Relaxed structures from a DFT study of interstitial Cr in GeSi (F-43m)

They can include metastable forms and reference structures, such as a clean host or a free molecule. Learned potentials proposed many of the starting structures, and made any amorphous part.

A periodic cell (CrGe27Si27, charge +4, atomic moments summing to 2 μB), relaxed in r2SCAN:
55
Lattice="-8.3202 0 8.3202 0 8.3202 8.3202 -8.3202 8.3202 0" pbc="T T T"
Ge -0.063 0.047 0.067
Ge -2.734 2.717 0.064
Ge -5.553 5.553 0.053
Ge -2.732 0.046 2.732
Ge -0.061 2.718 2.739
Ge -5.549 2.769 2.794
Ge -8.324 5.548 2.797
Ge -2.795 5.531 2.795
Ge -5.568 8.302 2.798
Si -4.177 4.143 4.178
Si -6.937 6.909 4.184
Si -9.713 9.685 4.204
Ge -2.792 2.768 5.547
Ge -0.051 5.555 5.55
Ge -5.562 0.034 5.556
Ge -8.326 2.768 5.574
Ge -5.559 5.533 5.562
Ge -11.064 5.552 5.566
Ge -8.324 8.301 5.553
Ge -2.795 8.302 5.57
Ge -5.559 11.033 5.561
Si -6.943 4.144 6.945
Si -4.181 6.909 6.939
Si -9.707 6.948 6.976
Si -12.467 9.696 6.974
Si -6.968 9.68 6.969
Si -9.721 12.44 6.967
Ge -5.572 2.769 8.328
Ge -8.326 5.532 8.326
Ge -2.794 5.548 8.325
Ge -11.093 8.325 8.35
Ge -5.551 8.303 8.323
Ge -8.337 11.077 8.339
Si -9.717 4.177 9.724
Si -12.465 6.948 9.734
Si -6.975 6.951 9.707
Si -15.235 9.686 9.728
Si -9.723 9.707 9.72
Si -4.202 9.687 9.716
Si -12.471 12.441 9.719
Si -6.966 12.441 9.724
Si -9.717 15.202 9.72
Ge -5.57 5.555 11.067
Ge -8.351 8.327 11.09
Ge -11.103 11.077 11.105
Si -15.31 12.393 12.449
Si -12.421 15.281 12.43
Si -9.734 6.949 12.466
Si -12.471 9.678 12.474
Si -6.974 9.697 12.466
Si -9.714 12.439 12.474
Cr -13.879 13.896 13.878
Si -9.723 9.685 15.238
Si -12.443 12.393 15.316
Si -15.33 15.282 15.335

A periodic cell (CrGe27Si27, charge +4, atomic moments summing to 3.2 μB), relaxed in r2SCAN:
55
Lattice="-8.3202 0 8.3202 0 8.3202 8.3202 -8.3202 8.3202 0" pbc="T T T"
Ge -0.06 0.036 0.057
Ge -2.74 2.724 0.062
Ge -5.55 5.542 0.079
Ge -2.735 0.039 2.74
Ge -0.056 2.724 2.738
Ge -5.554 2.77 2.804
Ge -2.793 5.535 2.802
Ge -8.326 5.552 2.802
Ge -5.569 8.319 2.804
Si -4.178 4.137 4.185
Si -6.943 6.909 4.186
Si -9.717 9.683 4.198
Ge -0.052 5.545 5.549
Ge -5.561 0.012 5.557
Ge -8.328 2.772 5.565
Ge -2.791 2.772 5.557
Ge -11.063 5.547 5.568
Ge -5.56 5.544 5.564
Ge -8.323 8.32 5.56
Ge -2.799 8.321 5.564
Ge -5.561 11.076 5.56
Si -6.942 4.136 6.939
Si -4.176 6.91 6.939
Si -9.708 6.934 6.968
Si -12.471 9.675 6.966
Si -6.963 9.694 6.966
Si -9.724 12.444 6.967
Ge -5.566 2.767 8.318
Ge -8.328 5.537 8.322
Ge -2.792 5.553 8.322
Ge -5.55 8.324 8.319
Ge -8.336 11.097 8.347
Ge -11.097 8.321 8.353
Si -9.719 4.167 9.722
Si -12.475 6.932 9.75
Si -6.966 6.938 9.692
Si -15.242 9.68 9.719
Si -9.722 9.698 9.72
Si -4.195 9.683 9.724
Si -12.478 12.442 9.697
Si -6.961 12.443 9.744
Si -9.717 15.204 9.72
Ge -5.567 5.549 11.039
Ge -8.347 8.323 11.09
Ge -11.104 11.097 11.097
Si -15.321 12.409 12.419
Si -12.424 15.265 12.415
Si -9.733 6.934 12.476
Si -12.478 9.694 12.476
Si -6.967 9.677 12.474
Si -9.713 12.442 12.476
Cr -13.879 13.875 13.875
Si -9.719 9.681 15.243
Si -12.434 12.409 15.341
Si -15.326 15.262 15.348

A periodic cell (CrGe27Si27, charge +2, atomic moments summing to 3.2 μB), relaxed in r2SCAN:
55
Lattice="-8.3202 0 8.3202 0 8.3202 8.3202 -8.3202 8.3202 0" pbc="T T T"
Ge -2.748 2.748 0.034
Ge -5.561 5.554 0.023
Ge -0.053 0.068 0.055
Ge -2.722 0.068 2.727
Ge -0.028 2.753 2.747
Ge -5.548 2.787 2.777
Ge -8.316 5.545 2.782
Ge -2.78 5.546 2.782
Ge -5.552 8.294 2.781
Si -4.161 4.161 4.164
Si -6.931 6.916 4.168
Si -9.693 9.709 4.198
Ge -5.549 0.061 5.548
Ge -2.774 2.785 5.548
Ge -5.548 5.533 5.549
Ge -11.077 5.55 5.536
Ge -8.32 8.292 5.548
Ge -8.323 2.787 5.552
Ge -0.02 5.554 5.564
Ge -2.777 8.293 5.553
Ge -5.548 11.015 5.551
Si -6.934 4.162 6.935
Si -9.717 6.935 6.949
Si -4.165 6.915 6.932
Si -12.465 9.718 6.952
Si -6.952 9.673 6.953
Si -9.705 12.463 6.952
Ge -5.55 2.786 8.321
Ge -8.318 5.544 8.316
Ge -2.78 5.545 8.318
Ge -11.09 8.327 8.329
Ge -5.545 8.293 8.319
Ge -8.32 11.078 8.323
Si -9.709 4.182 9.709
Si -12.469 6.937 9.705
Si -6.949 6.936 9.714
Si -15.22 9.709 9.721
Si -9.709 9.712 9.709
Si -4.198 9.706 9.701
Si -12.467 12.463 9.713
Si -6.95 12.465 9.707
Si -9.708 15.225 9.71
Ge -5.533 5.557 11.075
Ge -8.326 8.329 11.09
Ge -11.098 11.077 11.097
Si -12.418 15.323 12.424
Si -9.7 6.936 12.47
Si -12.466 9.672 12.469
Si -6.953 9.721 12.466
Si -15.271 12.41 12.465
Si -9.712 12.463 12.466
Cr -13.87 13.948 13.869
Si -9.721 9.708 15.223
Si -12.462 12.41 15.277
Si -15.316 15.324 15.319

A periodic cell (CrGe27Si27, atomic moments summing to 3.3 μB), relaxed in r2SCAN:
55
Lattice="-8.3202 0 8.3202 0 8.3202 8.3202 -8.3202 8.3202 0" pbc="T T T"
Ge -0.04 0.046 0.031
Ge -5.565 5.524 0.049
Ge -2.755 0.044 2.747
Ge -0.039 2.748 2.739
Ge -2.776 5.551 2.785
Ge -5.543 8.314 2.781
Si -4.161 4.159 4.164
Si -6.935 6.934 4.161
Si -9.705 9.714 4.185
Ge -11.042 5.521 5.537
Ge -5.549 5.541 5.548
Ge -5.562 11.045 5.54
Ge -8.314 8.314 5.553
Ge -2.774 8.308 5.55
Ge -11.094 11.095 5.559
Ge -8.309 13.864 5.557
Si -6.934 4.162 6.936
Si -9.707 6.939 6.935
Si -4.162 6.931 6.937
Si -12.486 9.7 6.931
Si -6.942 9.706 6.946
Si -9.698 12.485 6.945
Ge -8.314 5.552 8.321
Ge -11.1 8.311 8.316
Ge -5.549 8.31 8.323
Ge -13.86 11.095 8.321
Ge -8.325 11.082 8.328
Ge -2.777 11.089 8.323
Ge -11.093 13.862 8.322
Si -9.721 4.183 9.697
Si -12.481 6.938 9.708
Si -6.93 6.938 9.72
Si -15.234 9.715 9.713
Si -9.715 9.703 9.704
Si -4.185 9.726 9.701
Si -12.468 12.481 9.716
Si -6.954 12.48 9.714
Si -9.713 15.249 9.712
Ge -8.325 8.319 11.093
Ge -11.09 11.079 11.094
Ge -5.559 11.095 11.1
Ge -13.86 13.861 11.1
Ge -8.324 13.865 11.095
Si -15.289 12.426 12.444
Si -12.404 15.29 12.45
Si -9.696 6.937 12.489
Si -12.473 9.704 12.479
Si -6.937 9.703 12.48
Si -9.704 12.477 12.465
Ge -8.317 11.094 13.86
Cr -13.857 13.862 13.884
Ge -13.878 16.625 13.865
Si -9.719 9.728 15.234
Si -12.475 12.468 15.26
Si -15.294 15.301 15.338

A periodic cell (CrGe27Si27, charge -2, atomic moments summing to 2.3 μB), relaxed in r2SCAN:
55
Lattice="-8.3202 0 8.3202 0 8.3202 8.3202 -8.3202 8.3202 0" pbc="T T T"
Ge -0.023 0.015 0.011
Ge -2.766 0.013 2.759
Ge -5.546 8.315 2.775
Ge -8.323 11.094 2.778
Si -4.157 4.167 4.164
Si -6.946 6.934 4.156
Si -9.709 9.72 4.174
Ge -5.547 5.553 5.549
Ge -2.771 8.312 5.543
Ge -5.538 0.027 5.561
Ge -8.33 8.311 5.556
Ge -5.547 11.023 5.55
Ge -11.085 11.1 5.566
Ge -8.31 13.838 5.565
Si -6.937 4.168 6.936
Si -9.731 6.935 6.923
Si -4.152 6.934 6.943
Si -12.476 9.714 6.939
Si -6.944 9.7 6.939
Si -9.683 12.492 6.94
Ge -8.328 5.559 8.323
Ge -11.095 8.32 8.324
Ge -5.555 8.312 8.325
Ge -13.857 11.098 8.327
Ge -8.323 11.076 8.329
Ge -11.085 13.846 8.32
Ge -5.559 13.845 8.348
Si -9.712 4.165 9.705
Si -12.49 6.942 9.701
Si -6.926 6.935 9.725
Si -15.247 9.721 9.71
Si -9.701 9.699 9.714
Si -4.173 9.724 9.701
Si -12.468 12.487 9.718
Si -6.947 12.491 9.704
Si -9.711 15.237 9.707
Ge -11.089 5.56 11.096
Ge -8.31 8.316 11.109
Ge -11.088 11.075 11.091
Ge -5.558 11.098 11.093
Ge -13.852 13.833 11.079
Ge -8.332 13.851 11.097
Si -9.684 6.931 12.501
Si -12.476 9.702 12.476
Si -6.929 9.711 12.49
Si -15.238 12.436 12.476
Si -9.729 12.493 12.479
Si -12.466 15.306 12.455
Ge -8.328 11.1 13.855
Cr -13.872 13.842 13.869
Ge -11.098 13.845 13.862
Si -9.716 9.726 15.241
Si -12.513 12.456 15.247
Si -15.267 15.309 15.291
Ge -11.109 11.104 16.628

A periodic cell (CrGe27Si27, charge +1, atomic moments summing to 3.8 μB), relaxed in r2SCAN:
55
Lattice="-8.3202 0 8.3202 0 8.3202 8.3202 -8.3202 8.3202 0" pbc="T T T"
Ge -0.04 0.039 0.04
Ge -2.733 2.731 0.045
Ge -5.548 5.541 0.029
Ge -2.739 0.039 2.738
Ge -0.043 2.732 2.736
Ge -5.551 2.777 2.78
Ge -8.318 5.542 2.783
Ge -2.781 5.548 2.783
Ge -5.55 8.307 2.783
Si -4.161 4.162 4.164
Si -6.932 6.928 4.167
Si -9.706 9.708 4.189
Ge -8.319 2.778 5.547
Ge -5.548 5.537 5.549
Ge -0.024 5.54 5.549
Ge -8.316 8.306 5.549
Ge -2.781 8.307 5.55
Ge -5.549 11.056 5.55
Ge -5.547 0.035 5.55
Ge -2.776 2.776 5.552
Ge -11.075 5.539 5.55
Si -6.933 4.162 6.935
Si -9.71 6.944 6.943
Si -4.164 6.929 6.933
Si -12.469 9.714 6.948
Si -6.945 9.701 6.945
Si -9.706 12.474 6.947
Ge -5.546 2.776 8.32
Ge -8.315 5.548 8.315
Ge -2.778 5.543 8.317
Ge -11.091 8.32 8.327
Ge -5.548 8.307 8.316
Ge -8.322 11.084 8.326
Si -9.707 4.19 9.71
Si -12.475 6.946 9.712
Si -6.943 6.945 9.709
Si -15.231 9.708 9.712
Si -9.708 9.711 9.71
Si -4.188 9.709 9.708
Si -12.468 12.473 9.708
Si -6.946 12.475 9.712
Si -9.708 15.232 9.711
Ge -5.547 5.538 11.068
Ge -8.324 8.321 11.093
Ge -11.094 11.083 11.096
Si -15.299 12.423 12.435
Si -12.432 15.312 12.429
Si -9.707 6.945 12.476
Si -12.473 9.7 12.475
Si -6.946 9.715 12.473
Si -9.711 12.474 12.474
Cr -13.87 13.897 13.87
Si -9.71 9.709 15.231
Si -12.437 12.422 15.306
Si -15.306 15.314 15.31

A periodic cell (CrGe27Si27, charge +3, atomic moments summing to 2.6 μB), relaxed in r2SCAN:
55
Lattice="-8.3202 0 8.3202 0 8.3202 8.3202 -8.3202 8.3202 0" pbc="T T T"
Ge -0.062 0.035 0.058
Ge -2.744 2.72 0.06
Ge -5.548 5.539 0.08
Ge -2.733 0.039 2.738
Ge -0.052 2.721 2.739
Ge -5.551 2.764 2.801
Ge -8.328 5.542 2.802
Ge -2.79 5.526 2.802
Ge -5.567 8.306 2.804
Si -4.175 4.144 4.184
Si -6.942 6.913 4.185
Si -9.713 9.688 4.2
Ge -0.05 5.542 5.545
Ge -5.56 0.019 5.557
Ge -8.331 2.765 5.567
Ge -2.788 2.766 5.555
Ge -11.065 5.544 5.572
Ge -5.56 5.53 5.562
Ge -8.321 8.308 5.559
Ge -2.799 8.307 5.565
Ge -5.561 11.059 5.56
Si -6.944 4.144 6.939
Si -4.177 6.912 6.938
Si -9.708 6.943 6.971
Si -12.47 9.688 6.969
Si -6.963 9.698 6.967
Si -9.72 12.451 6.965
Ge -5.569 2.763 8.321
Ge -8.33 5.525 8.321
Ge -2.791 5.542 8.322
Ge -5.551 8.307 8.317
Ge -8.334 11.088 8.346
Ge -11.096 8.317 8.353
Si -9.719 4.172 9.723
Si -12.47 6.94 9.749
Si -6.971 6.944 9.692
Si -15.239 9.683 9.721
Si -9.723 9.71 9.72
Si -4.199 9.687 9.72
Si -12.481 12.449 9.701
Si -6.959 12.451 9.742
Si -9.718 15.205 9.721
Ge -5.569 5.546 11.039
Ge -8.348 8.319 11.088
Ge -11.108 11.088 11.1
Si -15.313 12.412 12.426
Si -12.426 15.27 12.417
Si -9.73 6.943 12.473
Si -12.477 9.696 12.477
Si -6.969 9.688 12.472
Si -9.717 12.449 12.479
Cr -13.879 13.895 13.874
Si -9.723 9.686 15.242
Si -12.442 12.414 15.334
Si -15.322 15.267 15.346

A periodic cell (CrGe27Si27, charge +3, atomic moments summing to 3.8 μB), relaxed in r2SCAN:
55
Lattice="-8.3202 0 8.3202 0 8.3202 8.3202 -8.3202 8.3202 0" pbc="T T T"
Ge -5.566 5.546 0.042
Ge -0.06 0.052 0.063
Ge -2.751 2.731 0.051
Ge -2.736 0.052 2.74
Ge -0.047 2.735 2.75
Ge -5.559 2.78 2.794
Ge -8.327 5.544 2.795
Ge -2.787 5.543 2.794
Ge -5.56 8.3 2.793
Si -4.172 4.144 4.176
Si -6.942 6.904 4.179
Si -9.712 9.69 4.206
Ge -5.559 0.034 5.559
Ge -8.331 2.781 5.561
Ge -2.787 2.78 5.561
Ge -11.086 5.546 5.552
Ge -5.559 5.538 5.561
Ge -0.033 5.549 5.572
Ge -8.329 8.3 5.561
Ge -2.789 8.299 5.56
Ge -5.558 11.033 5.562
Si -6.946 4.144 6.945
Si -4.176 6.904 6.944
Si -9.725 6.921 6.958
Si -12.481 9.695 6.956
Si -6.962 9.668 6.963
Si -9.719 12.448 6.962
Ge -5.56 2.778 8.327
Ge -8.331 5.543 8.326
Ge -2.79 5.545 8.328
Ge -11.105 8.325 8.338
Ge -5.559 8.301 8.328
Ge -8.334 11.083 8.339
Si -9.719 4.162 9.72
Si -12.479 6.92 9.722
Si -6.961 6.921 9.719
Si -15.233 9.688 9.725
Si -9.721 9.689 9.721
Si -4.206 9.687 9.718
Si -12.48 12.447 9.714
Si -6.959 12.447 9.727
Si -9.719 15.211 9.721
Ge -5.55 5.55 11.078
Ge -8.335 8.327 11.103
Ge -11.106 11.084 11.104
Si -12.431 15.298 12.43
Si -9.713 6.921 12.482
Si -12.477 9.667 12.479
Si -6.959 9.697 12.485
Si -15.299 12.395 12.457
Si -9.72 12.448 12.48
Cr -13.883 13.896 13.876
Si -9.725 9.688 15.236
Si -12.459 12.395 15.306
Si -15.324 15.299 15.334

A periodic cell (CrGe27Si27, charge +2, atomic moments summing to 3.2 μB), relaxed in r2SCAN:
55
Lattice="-8.3202 0 8.3202 0 8.3202 8.3202 -8.3202 8.3202 0" pbc="T T T"
Si -4.089 4.086 4.074
Si -6.903 6.929 4.102
Si -9.719 9.73 4.095
Ge -5.451 5.471 5.422
Ge -8.333 8.391 5.479
Ge -11.063 11.09 5.543
Si -6.917 4.114 6.902
Cr -6.904 6.818 6.933
Si -9.708 6.926 6.912
Si -4.124 6.925 6.881
Si -12.462 9.694 6.897
Si -6.915 9.769 6.897
Si -9.685 12.499 6.896
Ge -2.76 5.546 8.292
Ge -11.076 8.333 8.3
Ge -5.492 8.406 8.322
Ge -13.835 11.085 8.296
Ge -8.316 11.12 8.299
Ge -8.4 5.461 8.373
Si -9.748 4.08 9.734
Si -12.466 6.93 9.668
Si -6.933 6.919 9.693
Si -15.237 9.694 9.668
Si -9.69 9.718 9.673
Si -4.107 9.727 9.713
Si -12.457 12.474 9.675
Si -6.911 12.496 9.668
Si -9.685 15.253 9.665
Ge -5.515 5.544 11.057
Ge -11.079 5.566 11.061
Ge -13.834 8.335 11.055
Ge -8.315 8.336 11.061
Ge -16.59 11.087 11.071
Ge -11.075 11.094 11.058
Ge -5.559 11.09 11.05
Ge -8.311 13.864 11.058
Ge -11.07 16.616 11.062
Si -9.686 6.928 12.449
Si -12.459 9.718 12.442
Si -15.238 12.499 12.449
Si -9.691 12.475 12.44
Si -6.911 9.694 12.45
Si -12.463 15.253 12.451
Ge -8.299 5.559 13.835
Ge -11.073 8.338 13.818
Ge -5.526 8.318 13.833
Ge -13.833 11.119 13.815
Ge -8.314 11.087 13.821
Ge -11.071 13.861 13.824
Si -9.687 9.696 15.224
Si -12.465 12.495 15.223
Si -15.234 15.261 15.218
Ge -8.302 8.318 16.604
Ge -11.09 11.087 16.579
Ge -13.851 13.878 16.602

A periodic cell (CrGe27Si27, charge +1, atomic moments summing to 3.8 μB), relaxed in r2SCAN:
55
Lattice="-8.3202 0 8.3202 0 8.3202 8.3202 -8.3202 8.3202 0" pbc="T T T"
Ge -0.028 2.794 2.776
Ge -2.792 5.553 2.781
Ge -5.644 8.252 2.845
Si -9.739 9.724 4.148
Si -4.194 4.174 4.152
Si -7.011 6.904 4.199
Ge -2.791 2.798 5.535
Ge -5.556 5.565 5.544
Ge -0.027 5.559 5.543
Ge -2.794 8.321 5.548
Ge -8.355 8.351 5.544
Ge -5.585 11.113 5.545
Si -7.012 4.226 6.879
Si -9.7 6.909 6.891
Si -4.189 6.957 6.939
Si -12.506 9.728 6.9
Si -6.959 9.721 6.932
Si -9.731 12.502 6.925
Ge -5.638 2.861 8.238
Ge -8.349 5.562 8.338
Ge -2.791 5.563 8.307
Ge -11.059 8.266 8.253
Ge -5.574 8.338 8.318
Ge -0.029 8.324 8.308
Ge -8.346 11.114 8.304
Ge -2.804 11.107 8.317
Ge -5.584 13.873 8.307
Si -9.739 4.173 9.702
Si -12.51 6.919 9.706
Si -6.953 6.956 9.703
Si -15.298 9.726 9.702
Cr -12.539 9.694 9.705
Si -9.709 9.723 9.7
Si -4.19 9.729 9.703
Si -12.505 12.519 9.701
Si -6.959 12.492 9.702
Si -9.74 15.278 9.703
Ge -5.581 5.561 11.098
Ge -8.345 8.321 11.097
Ge -2.803 8.338 11.084
Ge -5.577 11.106 11.088
Ge -8.353 13.876 11.066
Ge -11.055 11.165 11.151
Si -9.731 6.946 12.481
Si -12.51 9.722 12.501
Si -6.956 9.722 12.47
Si -15.284 12.502 12.48
Si -9.693 12.536 12.519
Si -12.505 15.278 12.469
Ge -5.584 8.321 13.858
Ge -8.35 11.079 13.863
Ge -11.143 13.879 13.86
Si -15.284 15.266 15.247
Si -9.742 9.723 15.257
Si -12.509 12.493 15.253

A periodic cell (CrGe27Si27, atomic moments summing to 3.4 μB), relaxed in r2SCAN:
55
Lattice="-8.3202 0 8.3202 0 8.3202 8.3202 -8.3202 8.3202 0" pbc="T T T"
Ge -0.083 2.798 2.715
Si -4.151 4.146 4.134
Si -6.886 6.901 4.111
Si -9.758 9.715 4.144
Cr -6.876 9.664 4.055
Ge -2.776 2.77 5.543
Ge -5.528 5.521 5.529
Ge -8.318 13.848 5.528
Ge -8.358 8.281 5.56
Si -6.905 4.13 6.911
Si -9.694 6.891 6.906
Si -4.145 6.915 6.907
Si -12.468 9.687 6.91
Si -9.703 12.48 6.917
Si -6.928 9.707 6.955
Ge -8.28 5.523 8.282
Ge -16.617 8.308 8.313
Ge -11.048 8.305 8.265
Ge -5.529 8.283 8.298
Ge -2.757 11.045 8.29
Ge -13.836 11.059 8.307
Ge -8.328 11.087 8.308
Ge -11.078 13.856 8.3
Si -9.721 4.175 9.636
Si -12.394 6.854 9.606
Si -6.915 6.911 9.689
Si -15.201 9.694 9.706
Si -9.694 9.689 9.684
Si -4.154 9.684 9.685
Si -12.462 12.467 9.68
Si -6.918 12.466 9.686
Si -9.691 15.241 9.686
Ge -13.767 8.147 10.972
Ge -11.066 5.515 11.079
Ge -8.305 8.296 11.065
Ge -11.093 11.059 11.059
Ge -5.533 11.073 11.069
Ge -13.852 13.827 11.07
Ge -8.309 13.846 11.069
Ge -11.089 16.607 11.064
Si -12.507 9.687 12.424
Si -9.693 12.45 12.444
Si -9.693 6.927 12.452
Si -6.916 9.687 12.452
Si -15.241 12.461 12.459
Si -12.477 15.234 12.452
Ge -11.099 8.306 13.827
Ge -8.302 11.071 13.839
Ge -11.071 13.844 13.814
Ge -13.853 16.617 13.843
Ge -13.818 11.114 13.93
Si -9.686 9.682 15.218
Si -15.243 15.246 15.226
Si -12.424 12.493 15.255
Ge -13.869 13.835 16.598

A periodic cell (CrGe27Si27, charge -1, atomic moments summing to 2.9 μB), relaxed in r2SCAN:
55
Lattice="-8.3202 0 8.3202 0 8.3202 8.3202 -8.3202 8.3202 0" pbc="T T T"
Ge -5.498 2.809 2.799
Ge -8.274 5.552 2.784
Ge -11.06 8.326 2.771
Ge -8.278 11.073 2.794
Si -4.151 4.276 4.172
Cr -4.134 6.847 4.198
Si -6.886 6.917 4.194
Si -9.683 9.716 4.174
Ge -2.769 2.811 5.514
Ge -11.056 5.553 5.55
Ge -13.836 8.326 5.547
Ge -8.273 8.322 5.545
Ge -5.646 5.442 5.667
Si -9.664 6.949 6.932
Si -4.173 6.918 6.908
Si -12.439 9.722 6.917
Si -6.907 9.729 6.933
Si -9.682 12.495 6.916
Si -6.969 4.097 7.004
Ge -8.305 5.549 8.337
Ge -13.828 5.55 8.326
Ge -2.754 5.554 8.297
Ge -16.607 8.297 8.325
Ge -11.045 8.34 8.31
Ge -5.522 8.323 8.302
Ge -13.818 11.069 8.336
Ge -8.287 11.117 8.312
Ge -2.763 11.075 8.317
Si -9.642 4.113 9.679
Si -12.412 6.945 9.677
Si -6.903 6.949 9.698
Si -15.225 9.707 9.706
Si -9.663 9.734 9.693
Si -4.148 9.715 9.716
Si -12.449 12.498 9.699
Si -6.894 12.494 9.711
Si -9.682 15.246 9.71
Ge -10.969 5.5 10.991
Ge -13.826 8.349 11.077
Ge -8.287 8.337 11.08
Ge -11.048 11.112 11.076
Ge -13.837 13.873 11.088
Si -9.666 6.945 12.443
Si -6.894 9.72 12.471
Si -12.439 9.773 12.475
Si -15.222 12.495 12.479
Si -9.672 12.495 12.48
Si -12.448 15.265 12.48
Ge -8.3 5.555 13.851
Ge -11.032 8.368 13.875
Ge -13.84 11.106 13.87
Ge -8.306 11.072 13.853
Si -15.218 15.251 15.246
Si -9.666 9.714 15.272
Si -12.446 12.492 15.254

A periodic cell (CrGe64Si64, charge +2, atomic moments summing to 3.2 μB), relaxed in r2SCAN:
129
Lattice="-11.0936 0 11.0936 0 11.0936 11.0936 -11.0936 11.0936 0" pbc="T T T"
Ge -2.776 2.77 0.007
Ge -5.504 5.504 0.043
Ge -8.325 8.315 0.039
Ge -0.051 0.058 0.051
Ge -2.773 0.001 2.774
Ge -5.54 2.77 2.771
Ge -0.006 2.769 2.776
Ge -8.319 5.544 2.779
Ge -2.774 5.533 2.774
Ge -11.093 8.318 2.777
Ge -5.543 8.316 2.779
Ge -8.322 11.085 2.778
Si -4.164 4.155 4.164
Si -6.933 6.929 4.16
Si -9.706 9.696 4.162
Si -12.477 12.467 4.165
Ge -5.495 0.059 5.495
Ge -8.32 2.782 5.544
Ge -2.771 2.77 5.542
Ge -5.547 5.547 5.548
Ge -0.042 5.507 5.505
Ge -11.095 5.552 5.546
Ge -13.865 8.318 5.548
Ge -8.319 8.314 5.547
Ge -2.779 8.317 5.544
Ge -11.092 11.084 5.549
Ge -8.325 13.851 5.545
Ge -5.551 11.087 5.55
Si -6.934 4.159 6.933
Si -9.706 6.929 6.935
Si -4.16 6.929 6.932
Si -12.479 9.697 6.935
Si -6.934 9.696 6.934
Si -15.239 12.488 6.949
Si -9.705 12.464 6.935
Si -12.491 15.236 6.944
Ge -8.321 0.046 8.319
Ge -11.097 2.782 8.321
Ge -5.545 2.782 8.319
Ge -13.862 5.544 8.322
Ge -8.32 5.545 8.32
Ge -2.778 5.545 8.318
Ge -16.603 8.315 8.315
Ge -11.094 8.314 8.321
Ge -5.547 8.314 8.319
Ge -0.037 8.316 8.326
Ge -13.863 11.086 8.32
Ge -8.321 11.08 8.32
Ge -2.778 11.085 8.32
Ge -11.096 13.851 8.316
Ge -5.545 13.851 8.324
Ge -8.32 16.576 8.321
Si -9.707 4.16 9.706
Si -12.481 6.929 9.708
Si -6.936 6.929 9.705
Si -15.25 9.71 9.721
Si -9.707 9.696 9.706
Si -4.162 9.696 9.705
Si -18.014 12.487 9.719
Si -12.482 12.469 9.708
Si -6.936 12.464 9.704
Si -9.722 15.224 9.722
Si -15.255 15.252 9.712
Si -12.487 18.003 9.721
Ge -8.321 2.782 11.095
Ge -11.094 5.547 11.093
Ge -5.546 5.553 11.094
Ge -13.863 8.316 11.096
Ge -8.322 8.314 11.093
Ge -2.776 8.319 11.093
Ge -16.634 11.101 11.102
Ge -11.091 11.087 11.09
Ge -5.549 11.084 11.091
Ge -13.867 13.863 11.089
Ge -8.316 13.851 11.096
Ge -11.099 16.622 11.1
Si -12.476 4.155 12.477
Si -15.242 6.936 12.493
Si -9.708 6.928 12.48
Si -18.013 9.71 12.486
Si -12.481 9.707 12.479
Si -6.936 9.697 12.478
Si -20.785 12.488 12.494
Si -15.248 12.483 12.486
Si -9.71 12.469 12.481
Si -4.164 12.466 12.476
Si -12.486 15.238 12.485
Si -6.945 15.235 12.491
Si -18.021 15.252 12.478
Si -15.251 18.02 12.483
Si -9.721 18.003 12.488
Si -12.491 20.785 12.491
Ge -8.322 5.544 13.861
Ge -11.098 8.316 13.861
Ge -5.548 8.319 13.864
Ge -13.867 11.09 13.867
Ge -8.32 11.086 13.862
Ge -16.646 13.863 13.867
Ge -11.089 13.863 13.867
Ge -13.867 16.634 13.867
Si -12.493 6.936 15.241
Si -9.723 9.709 15.247
Si -12.487 12.483 15.247
Si -6.95 12.488 15.238
Si -20.79 15.236 15.243
Si -15.249 15.239 15.248
Si -18.014 18.003 15.246
Si -12.485 18.02 15.25
Si -15.243 20.785 15.242
Si -15.255 9.708 15.254
Si -18.026 12.469 15.252
Si -9.714 15.252 15.255
Ge -8.315 8.317 16.601
Ge -11.101 11.101 16.633
Ge -13.867 13.863 16.645
Ge -16.635 16.622 16.634
Si -12.485 9.709 18.012
Si -15.253 12.469 18.024
Si -9.721 12.488 18.014
Si -18.013 15.224 18.012
Si -12.48 15.252 18.021
Si -20.843 17.953 17.984
Si -15.247 18.003 18.012
Si -17.959 20.858 17.959
Cr -19.412 19.46 19.411
Si -12.496 12.488 20.784
Si -15.243 15.234 20.789
Si -17.983 17.952 20.845
Si -20.866 20.857 20.868
